Li2Sr3V4O13 (I4/mmm)

The starting structure is that of Li2Sr3Nb4O13 (I4/mmm), with Nb replaced by V.

Method
VASP relaxed the atoms and the lattice in PBE+U, with PBE PAW potentials (Li_sv, O, V_pv, Sr_sv), a 520 eV cutoff, Gaussian smearing of 0.05 eV, U = 3.25 eV on V d and 6×6×6 k-points along the computed cell's own vectors. r2SCAN was run once at that geometry, with no U, from the same starting spins. The spins are collinear and spin–orbit coupling is left out, so no moment has an orbital part. An atom's moment is the part within a sphere round it, so the atoms' moments needn't add up to the cell's. In a test, such moments on V to Ni lay typically 0.2 to 0.4 μB from measured ordered moments. In a test, a search of spin orders like the one below ended with antiparallel spins for three in four known antiferromagnets, and with parallel ones for seven in eight ferromagnets.

Computing times, on virtual CPUs of a shared Intel Xeon server
Method | k-points | Work | Runs | Total CPU time
PBE+U (VASP) | 6×6×6 | 1 cell of 22 atoms, relaxed | 8 | 9.8 h
r2SCAN (VASP) | 6×6×6 | 1 cell of 22 atoms, fixed geometry | 1 | 1.7 h
A total includes any relaxation, mostly from another method's geometry, and further runs for band edges, spin states, other properties or references, whose cells and meshes can differ.

A machine-learned potential finds that the relaxed structure, once disturbed, distorts and gains about 15 meV per atom or more. In a metal, r2SCAN tends to overstate moments. The PBE+U formation energy is against the pure elements, each relaxed by the same method but with no U on V. It includes the fitted corrections of Wang et al. (2021) that the Materials Project uses: −0.687 eV for each O and −1.700 eV for each V. In a test on known compounds, such values lay typically 0.05 eV per atom from measured enthalpies, and over 0.18 in one case of ten. It doesn't show whether the crystal is stable against other compounds.

Structure
The crystal is tetragonal, I4/mmm (No. 139), with a = 3.859 Å, c = 33.096 Å. These and the sites are of the conventional cell, and the computed one has 22 atoms.

Element | Site | Position | Spin moment in PBE+U (μB) | Spin moment in r2SCAN (μB)
Li | 4d | 0, 1/2, 1/4 | 0.00 | 0.00
O | 2a | 0, 0, 0 | −0.08 | −0.06
O | 4e | 0, 0, 0.1167 | −0.03 | −0.01
O | 8g | 0, 1/2, 0.0583 | −0.06 | −0.03
O | 4e | 0, 0, 0.2333 | −0.03 | −0.02
O | 8g | 0, 1/2, 0.1750 | −0.04 | −0.01
V | 4e | 0, 0, 0.0593 | 0.86 | 0.76
V | 4e | 0, 0, 0.1804 | 0.39 | 0.28
Sr | 4e | 0, 0, 0.3790 | 0.00 | 0.00
Sr | 2b | 0, 0, 1/2 | 0.00 | 0.00

Results
Property | Method and value
Net spin moment of the 22-atom cell | PBE+U gives 2.00 μB, r2SCAN gives 1.89 μB
Formation energy | PBE+U gives −2.719 eV/atom
Volume | PBE+U gives 11.20 Å³ per atom

In PBE+U the state given has parallel spins, and no gap or one of under 0.1 eV. Its spins started with sizes of 3 μB on V. The crystal was first relaxed from a start with parallel spins, and two other patterns of signs were then tried at that geometry. The first state is the one given. The nearest other had antiparallel spins that don't cancel, with a net moment of 1.50 μB for this cell, and lay 2 meV per atom of V above it. So small a difference leaves the true order open. The relaxation kept the symmetry of the atoms and their starting spins. Any distortions of under 0.02 Å were then averaged out.